Relaxed structures: Pb2NbZrO6

In Pb2NbZrO6, every Nb atom was replaced by Ti or Sn. Each began in the structure of Pb2NbZrO6, and the atoms and the lattice relaxed within its symmetry.

Pb2SnZrO6 (Fm-3m), unstable to distortion according to a learned potential, relaxed in r2SCAN:
{"group": "Fm-3m", "cell": {"a": 8.232}, "sites": [["O", "24e", 0, 0, 0.252], ["Pb", "8c", 0.25, 0.25, 0.25], ["Sn", "4b", 0, 0, 0.5], ["Zr", "4a", 0, 0, 0]]}

Pb2SnZrO6 (Fm-3m), unstable to distortion according to a learned potential, relaxed in r2SCAN+rVV10:
{"group": "Fm-3m", "cell": {"a": 8.208}, "sites": [["O", "24e", 0, 0, 0.2521], ["Pb", "8c", 0.25, 0.25, 0.25], ["Sn", "4b", 0, 0, 0.5], ["Zr", "4a", 0, 0, 0]]}
